Relaxed structures: Ba2HgS3

One point defect at a time was put into Ba2HgS3: S vacancy (site 2 of 3); S vacancy (site 3 of 3). The perfect cell has 48 atoms. Its lattice was held, and the atoms relaxed.

A neutral S vacancy (site 2 of 3) in Ba2HgS3 (Pnma), 48-atom cell, relaxed in HSE06:
47
Lattice="0 -8.7216 0 8.9783 0 0 0 4.3608 17.3806" pbc="T T T"
Ba 2.216 -7.631 0.694
Ba 2.223 -3.271 0.655
S 7.921 -3.271 1.25
S 7.931 -7.631 1.33
S 4.36 -5.439 1.688
S 4.36 -1.103 1.688
Hg 5.528 -3.271 2.249
Hg 5.725 -7.631 3.144
Ba 8.312 -5.396 3.606
Ba 8.312 -1.145 3.606
S 1.646 -7.631 3.862
S 1.628 -3.271 3.864
Ba 3.712 -5.389 4.844
S 6.15 -3.271 4.796
Ba 3.712 -1.153 4.844
Hg 1.032 -3.271 6.386
Hg 1.139 1.09 6.356
S 8.765 -5.488 6.912
S 8.765 -1.053 6.912
S 3.519 1.09 7.319
S 3.358 -3.271 7.407
Ba 6.605 -3.271 7.96
Ba 6.699 1.09 8.149
Ba 2.36 -5.468 9.371
Ba 2.36 -1.073 9.371
S 5.557 -5.437 9.936
S 5.557 -1.104 9.936
S 0.151 -3.271 10.292
S 0.125 1.09 10.334
Hg 7.886 -5.417 11.021
Hg 7.886 -1.124 11.021
S 2.819 -5.46 12.54
Ba 5.173 -3.271 12.453
S 2.819 -1.081 12.54
Ba 5.19 1.09 12.466
S 7.321 -1.1 13.49
S 7.321 3.28 13.49
Ba 0.711 -3.271 13.647
Ba 0.69 1.09 13.653
Hg 3.376 -1.08 15.065
Hg 3.376 3.26 15.065
S 4.63 -3.271 15.649
S 4.654 1.09 15.657
S 1.071 -1.099 16.108
S 1.071 3.279 16.108
Ba 6.788 -1.14 16.782
Ba 6.788 3.32 16.782

A neutral S vacancy (site 2 of 3) in Ba2HgS3 (Pnma), 48-atom cell, relaxed in PBEsol:
47
Lattice="0 -8.6201 0 8.8366 0 0 0 4.3101 17.0973" pbc="T T T"
Ba 2.204 -3.233 0.643
Ba 2.188 -7.543 0.676
S 7.837 -3.233 1.222
S 7.821 -7.543 1.305
S 4.311 -5.397 1.654
S 4.311 -1.068 1.654
Hg 5.462 -3.233 2.22
Hg 5.64 -7.543 3.081
Ba 8.186 -5.341 3.552
Ba 8.186 -1.124 3.552
S 1.649 -7.543 3.775
S 1.635 -3.233 3.773
S 6.092 -3.233 4.743
Ba 3.68 -5.332 4.779
Ba 3.68 -1.133 4.779
Hg 1.033 -3.233 6.27
Hg 1.126 1.078 6.25
S 8.633 -5.421 6.83
S 8.633 -1.044 6.83
S 3.499 1.078 7.204
S 3.352 -3.233 7.287
Ba 6.519 -3.233 7.849
Ba 6.589 1.078 7.998
Ba 2.301 -5.405 9.202
Ba 2.301 -1.06 9.202
S 5.431 -5.379 9.773
S 5.431 -1.086 9.773
S 0.15 -3.233 10.114
S 0.126 1.078 10.158
Hg 7.754 -5.359 10.846
Hg 7.754 -1.106 10.846
Ba 5.07 -3.233 12.237
Ba 5.087 1.078 12.248
S 2.737 -5.397 12.311
S 2.737 -1.068 12.311
S 7.167 -1.087 13.3
S 7.167 3.242 13.3
Ba 0.68 -3.233 13.43
Ba 0.661 1.078 13.44
Hg 3.317 -1.067 14.814
Hg 3.317 3.222 14.814
S 4.559 -3.233 15.411
S 4.586 1.078 15.422
S 1.017 -1.086 15.853
S 1.017 3.241 15.853
Ba 6.679 -1.122 16.498
Ba 6.679 3.277 16.498

A neutral S vacancy (site 2 of 3) in Ba2HgS3 (Pnma), 48-atom cell, relaxed in r2SCAN:
47
Lattice="0 -8.7517 0 8.9779 0 0 0 4.3758 17.4049" pbc="T T T"
Ba 2.221 -7.658 0.696
Ba 2.227 -3.282 0.658
S 7.934 -3.282 1.244
S 7.932 -7.658 1.329
S 4.374 -5.469 1.695
S 4.374 -1.095 1.695
Hg 5.527 -3.282 2.245
Hg 5.734 -7.658 3.183
Ba 8.307 -5.417 3.606
Ba 8.307 -1.147 3.606
S 1.657 -7.658 3.862
S 1.639 -3.282 3.86
S 6.164 -3.282 4.809
Ba 3.718 -5.407 4.86
Ba 3.718 -1.157 4.86
Hg 1.036 -3.282 6.39
Hg 1.145 1.094 6.362
S 8.772 -5.508 6.93
S 8.772 -1.055 6.93
S 3.536 1.094 7.33
S 3.371 -3.282 7.418
Ba 6.614 -3.282 7.975
Ba 6.697 1.094 8.146
Ba 2.347 -5.489 9.379
Ba 2.347 -1.075 9.379
S 5.545 -5.458 9.947
S 5.545 -1.105 9.947
S 0.148 -3.282 10.303
S 0.123 1.094 10.35
Hg 7.883 -5.437 11.041
Hg 7.883 -1.127 11.041
S 2.804 -5.479 12.549
Ba 5.167 -3.282 12.459
S 2.804 -1.085 12.549
Ba 5.185 1.094 12.471
S 7.305 -1.104 13.518
S 7.305 3.292 13.518
Ba 0.709 -3.282 13.67
Ba 0.687 1.094 13.678
Hg 3.374 -1.082 15.083
Hg 3.374 3.27 15.083
S 4.625 -3.282 15.672
S 4.653 1.094 15.684
S 1.06 -1.103 16.134
S 1.06 3.291 16.134
Ba 6.788 -1.144 16.796
Ba 6.788 3.332 16.796

A neutral S vacancy (site 3 of 3) in Ba2HgS3 (Pnma), 48-atom cell, relaxed in HSE06:
47
Lattice="0 -8.7216 0 8.9783 0 0 0 4.3608 17.3806" pbc="T T T"
Ba 2.489 -7.631 0.726
Ba 2.166 -3.271 0.761
S 7.916 -3.271 1.259
S 4.403 -5.416 1.67
S 4.403 -1.126 1.67
Hg 6.418 -7.631 1.903
Hg 5.574 -3.271 2.295
S 1.515 -7.631 3.78
Ba 8.227 -5.381 3.886
S 1.654 -3.271 3.917
Ba 8.227 -1.16 3.886
Ba 3.819 -5.496 4.845
Ba 3.819 -1.045 4.845
S 6.189 1.09 4.778
S 6.108 -3.271 4.851
Hg 1.091 1.09 6.329
Hg 1.153 -3.271 6.416
S 8.847 -5.448 7.048
S 8.847 -1.093 7.048
S 3.393 1.09 7.383
S 3.435 -3.271 7.475
Ba 6.613 1.09 7.939
Ba 6.616 -3.271 8.012
Ba 2.317 -5.455 9.368
Ba 2.317 -1.086 9.368
S 5.528 -5.466 9.95
S 5.528 -1.075 9.95
S 0.109 -3.271 10.397
S 0.138 1.09 10.409
Hg 7.844 -5.463 10.996
Hg 7.844 -1.079 10.996
Ba 5.158 -3.271 12.433
Ba 5.147 1.09 12.437
S 2.781 -5.444 12.594
S 2.781 -1.097 12.594
S 7.282 -1.077 13.517
S 7.282 3.258 13.517
Ba 0.64 -3.271 13.661
Ba 0.663 1.09 13.652
Hg 3.285 -1.112 15.093
Hg 3.285 3.292 15.093
S 4.64 -3.271 15.671
S 4.561 1.09 15.666
S 1.015 -1.169 16.235
S 1.015 3.349 16.235
Ba 6.722 -1.016 16.666
Ba 6.722 3.197 16.666

A neutral S vacancy (site 3 of 3) in Ba2HgS3 (Pnma), 48-atom cell, relaxed in PBEsol:
47
Lattice="0 -8.6201 0 8.8366 0 0 0 4.3101 17.0973" pbc="T T T"
Ba 2.436 -7.543 0.706
Ba 2.158 -3.233 0.737
S 7.832 -3.233 1.238
S 4.35 -5.376 1.643
S 4.35 -1.089 1.643
Hg 6.304 -7.543 1.884
Hg 5.499 -3.233 2.269
S 1.523 -7.543 3.696
Ba 8.108 -5.324 3.794
S 1.66 -3.233 3.82
Ba 8.108 -1.141 3.794
S 6.107 1.078 4.707
Ba 3.764 -5.429 4.789
S 6.038 -3.233 4.797
Ba 3.764 -1.036 4.789
Hg 1.073 1.078 6.222
Hg 1.128 -3.233 6.3
S 8.698 -5.384 6.945
S 8.698 -1.081 6.945
S 3.412 -3.233 7.343
S 3.372 1.078 7.268
Ba 6.523 1.078 7.819
Ba 6.527 -3.233 7.888
Ba 2.27 -5.39 9.211
Ba 2.27 -1.075 9.211
S 5.405 -5.402 9.784
S 5.405 -1.063 9.784
S 0.115 -3.233 10.208
S 0.139 1.078 10.218
Hg 7.717 -5.399 10.823
Hg 7.717 -1.066 10.823
Ba 5.062 -3.233 12.217
Ba 5.051 1.078 12.225
S 2.705 -5.383 12.363
S 2.705 -1.082 12.363
S 7.136 -1.066 13.32
S 7.136 3.221 13.32
Ba 0.617 -3.233 13.446
Ba 0.639 1.078 13.448
Hg 3.241 -1.102 14.842
Hg 3.241 3.257 14.842
S 4.579 -3.233 15.425
S 4.496 1.078 15.434
S 0.969 -1.151 15.97
S 0.969 3.306 15.97
Ba 6.621 -1.014 16.412
Ba 6.621 3.169 16.412

A neutral S vacancy (site 3 of 3) in Ba2HgS3 (Pnma), 48-atom cell, relaxed in r2SCAN:
47
Lattice="0 -8.7517 0 8.9779 0 0 0 4.3758 17.4049" pbc="T T T"
Ba 2.487 -7.658 0.729
Ba 2.178 -3.282 0.761
S 7.927 -3.282 1.262
S 4.417 -5.445 1.677
S 4.417 -1.119 1.677
Hg 6.449 -7.658 1.894
Hg 5.57 -3.282 2.303
S 1.526 -7.658 3.775
Ba 8.224 -5.401 3.875
S 1.666 -3.282 3.911
Ba 8.224 -1.162 3.875
S 6.194 1.094 4.783
Ba 3.817 -5.514 4.867
S 6.118 -3.282 4.867
Ba 3.817 -1.05 4.867
Hg 1.089 1.094 6.334
Hg 1.151 -3.282 6.419
S 8.846 -5.466 7.059
S 8.846 -1.098 7.059
S 3.4 1.094 7.397
S 3.443 -3.282 7.483
Ba 6.62 1.094 7.95
Ba 6.625 -3.282 8.023
Ba 2.309 -5.473 9.383
Ba 2.309 -1.091 9.383
S 5.516 -5.485 9.961
S 5.516 -1.079 9.961
S 0.106 -3.282 10.408
S 0.135 1.094 10.417
Hg 7.841 -5.483 11.014
Hg 7.841 -1.081 11.014
Ba 5.158 -3.282 12.441
Ba 5.145 1.094 12.447
S 2.768 -5.463 12.605
S 2.768 -1.101 12.605
S 7.27 -1.08 13.544
S 7.27 3.268 13.544
Ba 0.637 -3.282 13.686
Ba 0.663 1.094 13.686
Hg 3.284 -1.12 15.112
Hg 3.284 3.308 15.112
S 4.644 -3.282 15.692
S 4.554 1.094 15.694
S 1.003 -1.172 16.262
S 1.003 3.36 16.262
Ba 6.721 -1.022 16.695
Ba 6.721 3.21 16.695
